Relaxed structures: MoCu2B4

A uniaxial stress strained MoCu2B4 along [010]. Positive strain is tensile. The atoms and the rest of the lattice relaxed, so that the only stress is the imposed one.

MoCu2B4 (Immm), +0.75% uniaxial strain along [010], relaxed in r2SCAN (VASP):
{"group": "Immm", "cell": {"a": 3.041, "b": 3.225, "c": 12.737}, "sites": [["B", "4i", 0, 0, 0.4283], ["B", "4j", 0, 0.5, 0.138], ["Cu", "4j", 0, 0.5, 0.3069], ["Mo", "2a", 0, 0, 0]]}

MoCu2B4 (Immm), +0.75% uniaxial strain along [010], relaxed in PBEsol (VASP):
{"group": "Immm", "cell": {"a": 3.035, "b": 3.194, "c": 12.692}, "sites": [["B", "4i", 0, 0, 0.4286], ["B", "4j", 0, 0.5, 0.1386], ["Cu", "4j", 0, 0.5, 0.3075], ["Mo", "2a", 0, 0, 0]]}

MoCu2B4 (Immm), +1.5% uniaxial strain along [010], relaxed in r2SCAN (VASP):
{"group": "Immm", "cell": {"a": 3.04, "b": 3.249, "c": 12.693}, "sites": [["B", "4i", 0, 0, 0.4284], ["B", "4j", 0, 0.5, 0.1381], ["Cu", "4j", 0, 0.5, 0.3073], ["Mo", "2a", 0, 0, 0]]}

MoCu2B4 (Immm), +1.5% uniaxial strain along [010], relaxed in PBEsol (VASP):
{"group": "Immm", "cell": {"a": 3.034, "b": 3.218, "c": 12.646}, "sites": [["B", "4i", 0, 0, 0.4287], ["B", "4j", 0, 0.5, 0.1387], ["Cu", "4j", 0, 0.5, 0.3079], ["Mo", "2a", 0, 0, 0]]}

MoCu2B4 (Immm), +2.25% uniaxial strain along [010], relaxed in r2SCAN (VASP):
{"group": "Immm", "cell": {"a": 3.038, "b": 3.273, "c": 12.656}, "sites": [["B", "4i", 0, 0, 0.4284], ["B", "4j", 0, 0.5, 0.1381], ["Cu", "4j", 0, 0.5, 0.3076], ["Mo", "2a", 0, 0, 0]]}

MoCu2B4 (Immm), +2.25% uniaxial strain along [010], relaxed in PBEsol (VASP):
{"group": "Immm", "cell": {"a": 3.032, "b": 3.242, "c": 12.609}, "sites": [["B", "4i", 0, 0, 0.4287], ["B", "4j", 0, 0.5, 0.1388], ["Cu", "4j", 0, 0.5, 0.3083], ["Mo", "2a", 0, 0, 0]]}

MoCu2B4 (Immm), +2.25% uniaxial strain along [010], other dimensions held, relaxed in r2SCAN (VASP):
{"group": "Immm", "cell": {"a": 3.041, "b": 3.273, "c": 12.793}, "sites": [["B", "4i", 0, 0, 0.4285], ["B", "4j", 0, 0.5, 0.1374], ["Cu", "4j", 0, 0.5, 0.3069], ["Mo", "2a", 0, 0, 0]]}

MoCu2B4 (Immm), +2.25% uniaxial strain along [010], other dimensions held, relaxed in PBEsol (VASP):
{"group": "Immm", "cell": {"a": 3.035, "b": 3.242, "c": 12.749}, "sites": [["B", "4i", 0, 0, 0.4288], ["B", "4j", 0, 0.5, 0.1381], ["Cu", "4j", 0, 0.5, 0.3077], ["Mo", "2a", 0, 0, 0]]}
